Relaxed structures: Cu3Al

The crystal structure of Cu3Al was changed from Fm-3m to I4/mmm, Pm-3m or P63/mmc. The composition was held, and the atoms and the lattice relaxed within each structure's symmetry.

Cu3Al (I4/mmm), relaxed in r2SCAN (VASP):
{"group": "I4/mmm", "cell": {"a": 3.612, "c": 7.399}, "sites": [["Al", "2b", 0, 0, 0.5], ["Cu", "2a", 0, 0, 0], ["Cu", "4d", 0, 0.5, 0.25]]}

Cu3Al (I4/mmm), relaxed in LDA (Quantum ESPRESSO):
{"group": "I4/mmm", "cell": {"a": 3.555, "c": 7.288}, "sites": [["Al", "2b", 0, 0, 0.5], ["Cu", "2a", 0, 0, 0], ["Cu", "4d", 0, 0.5, 0.25]]}

Cu3Al (Pm-3m), relaxed in LDA (Quantum ESPRESSO):
{"group": "Pm-3m", "cell": {"a": 3.587}, "sites": [["Al", "1a", 0, 0, 0], ["Cu", "3c", 0, 0.5, 0.5]]}

Cu3Al (P63/mmc), relaxed in LDA (Quantum ESPRESSO):
{"group": "P6_3/mmc", "cell": {"a": 5.077, "c": 4.129}, "sites": [["Al", "2c", "1/3", "2/3", 0.25], ["Cu", "6h", 0.1652, 0.3305, 0.75]]}
